Cs2LiSbBr6 (P4/mmm)

The starting structure is that of CsPbI3 (Pm-3m), with Pb replaced by equal parts of Li and Sb and I replaced by Br in one ordered arrangement.

Structure relaxed by LDA in the program Quantum ESPRESSO. Relaxed separately: the machine-learned potential PET-OMat-S.

Computing times, on virtual CPUs of a shared server
Method | k-points | One run
LDA (Quantum ESPRESSO) | 5×5×3 | 2.6 min on 6 CPUs
revTPSS (VASP) | 5×5×3 | not given
PET-OMat-S | n/a | under 1 s on 1 CPU
One run is the wall time to compute the 10-atom cell from scratch, at fixed geometry with those k-points, plus any analysis of its bands, orbitals and charges, which differs between methods.

A machine-learned potential finds that this structure, once disturbed, distorts and gains at least 22 meV per atom. The formation energy's elemental references include the Br2 molecule.

The crystal is tetragonal (P4/mmm). Its primitive cell in fractional coordinates:
a, b, c = 5.421, 5.421, 10.916 Å; α, β, γ = 90°, 90°, 90°
Li 0 0 0
Br 0 0.5 0
Br 0.5 0 0
Br 0 0 0.2529
Br 0 0.5 0.5
Br 0.5 0 0.5
Br 0 0 0.7471
Sb 0 0 0.5
Cs 0.5 0.5 0.2058
Cs 0.5 0.5 0.7942

Li has 6 Br at 2.71 to 2.76 Å; Sb has 6 Br at 2.70 to 2.71 Å.

Formation energy (eV/atom): LDA gives −1.549, PET-OMat-S gives −1.396
Volume per atom (Å³): LDA gives 32.07, PET-OMat-S gives 37.51
Bulk modulus (GPa): PET-OMat-S gives 13

It has no band gap in LDA.

At 0 K, PET-OMat-S finds it unstable, with imaginary vibration at the zone centre (down to 71i cm⁻¹).